Relaxed structures: TaWSi2C4

In TaWSi2C4, every W atom was replaced by Ti or Nb. Each began in the structure of TaWSi2C4, and the atoms and the lattice relaxed within its symmetry.

TaWSi2C4 (P3m1), relaxed in PBEsol (our DFT code):
{"group": "P3m1", "cell": {"a": 3.153, "c": 10.968}, "sites": [["C", "1a", 0, 0, 0.729], ["C", "1b", "1/3", "2/3", 0.0094], ["C", "1b", "1/3", "2/3", 0.5011], ["C", "1c", "2/3", "1/3", 0.2739], ["Si", "1b", "1/3", "2/3", 0.6772], ["Si", "1c", "2/3", "1/3", 0.4474], ["Ta", "1a", 0, 0, 0.9243], ["W", "1b", "1/3", "2/3", 0.1896]]}

TaWSi2C4 (P3m1), relaxed in MS-PBEl (VASP):
{"group": "P3m1", "cell": {"a": 3.166, "c": 11.024}, "sites": [["C", "1a", 0, 0, 0.7288], ["C", "1b", "1/3", "2/3", 0.0087], ["C", "1b", "1/3", "2/3", 0.5013], ["C", "1c", "2/3", "1/3", 0.2747], ["Si", "1b", "1/3", "2/3", 0.6771], ["Si", "1c", "2/3", "1/3", 0.4475], ["Ta", "1a", 0, 0, 0.9247], ["W", "1b", "1/3", "2/3", 0.1892]]}

TaWSi2C4 (P3m1), relaxed in revTPSS (VASP):
{"group": "P3m1", "cell": {"a": 3.149, "c": 11.021}, "sites": [["C", "1a", 0, 0, 0.728], ["C", "1b", "1/3", "2/3", 0.0089], ["C", "1b", "1/3", "2/3", 0.5015], ["C", "1c", "2/3", "1/3", 0.2759], ["Si", "1b", "1/3", "2/3", 0.6768], ["Si", "1c", "2/3", "1/3", 0.4482], ["Ta", "1a", 0, 0, 0.9232], ["W", "1b", "1/3", "2/3", 0.1894]]}

TaTiSi2C4 (P3m1), relaxed in r2SCAN (our DFT code):
{"group": "P3m1", "cell": {"a": 3.215, "c": 10.749}, "sites": [["C", "1a", 0, 0, 0.7301], ["C", "1b", "1/3", "2/3", 0.005], ["C", "1b", "1/3", "2/3", 0.4984], ["C", "1c", "2/3", "1/3", 0.2696], ["Si", "1b", "1/3", "2/3", 0.676], ["Si", "1c", "2/3", "1/3", 0.4421], ["Ta", "1a", 0, 0, 0.9304], ["Ti", "1b", "1/3", "2/3", 0.2004]]}

TaTiSi2C4 (P3m1), relaxed in PBEsol (our DFT code):
{"group": "P3m1", "cell": {"a": 3.204, "c": 10.713}, "sites": [["C", "1a", 0, 0, 0.7305], ["C", "1b", "1/3", "2/3", 0.0052], ["C", "1b", "1/3", "2/3", 0.4983], ["C", "1c", "2/3", "1/3", 0.269], ["Si", "1b", "1/3", "2/3", 0.6768], ["Si", "1c", "2/3", "1/3", 0.4422], ["Ta", "1a", 0, 0, 0.9303], ["Ti", "1b", "1/3", "2/3", 0.1997]]}

TaTiSi2C4 (P3m1), relaxed in MS-PBEl (VASP):
{"group": "P3m1", "cell": {"a": 3.221, "c": 10.804}, "sites": [["C", "1a", 0, 0, 0.73], ["C", "1b", "1/3", "2/3", 0.0042], ["C", "1b", "1/3", "2/3", 0.4989], ["C", "1c", "2/3", "1/3", 0.2705], ["Si", "1b", "1/3", "2/3", 0.6763], ["Si", "1c", "2/3", "1/3", 0.4427], ["Ta", "1a", 0, 0, 0.9297], ["Ti", "1b", "1/3", "2/3", 0.1996]]}

TaNbSi2C4 (P3m1), relaxed in r2SCAN (our DFT code):
{"group": "P3m1", "cell": {"a": 3.226, "c": 10.908}, "sites": [["C", "1a", 0, 0, 0.729], ["C", "1b", "1/3", "2/3", 0.0022], ["C", "1b", "1/3", "2/3", 0.5009], ["C", "1c", "2/3", "1/3", 0.2755], ["Nb", "1b", "1/3", "2/3", 0.1929], ["Si", "1b", "1/3", "2/3", 0.6774], ["Si", "1c", "2/3", "1/3", 0.447], ["Ta", "1a", 0, 0, 0.9271]]}

TaNbSi2C4 (P3m1), relaxed in PBEsol (our DFT code):
{"group": "P3m1", "cell": {"a": 3.212, "c": 10.886}, "sites": [["C", "1a", 0, 0, 0.7292], ["C", "1b", "1/3", "2/3", 0.0025], ["C", "1b", "1/3", "2/3", 0.5009], ["C", "1c", "2/3", "1/3", 0.2752], ["Nb", "1b", "1/3", "2/3", 0.1925], ["Si", "1b", "1/3", "2/3", 0.6781], ["Si", "1c", "2/3", "1/3", 0.4473], ["Ta", "1a", 0, 0, 0.9264]]}

TaNbSi2C4 (P3m1), relaxed in MS-PBEl (VASP):
{"group": "P3m1", "cell": {"a": 3.227, "c": 10.939}, "sites": [["C", "1a", 0, 0, 0.7289], ["C", "1b", "1/3", "2/3", 0.0026], ["C", "1b", "1/3", "2/3", 0.5009], ["C", "1c", "2/3", "1/3", 0.2754], ["Nb", "1b", "1/3", "2/3", 0.1924], ["Si", "1b", "1/3", "2/3", 0.6778], ["Si", "1c", "2/3", "1/3", 0.4472], ["Ta", "1a", 0, 0, 0.9268]]}

TaNbSi2C4 (P3m1), relaxed in revTPSS (VASP):
{"group": "P3m1", "cell": {"a": 3.215, "c": 10.961}, "sites": [["C", "1a", 0, 0, 0.7283], ["C", "1b", "1/3", "2/3", 0.0008], ["C", "1b", "1/3", "2/3", 0.5019], ["C", "1c", "2/3", "1/3", 0.2778], ["Nb", "1b", "1/3", "2/3", 0.1917], ["Si", "1b", "1/3", "2/3", 0.6778], ["Si", "1c", "2/3", "1/3", 0.4487], ["Ta", "1a", 0, 0, 0.925]]}
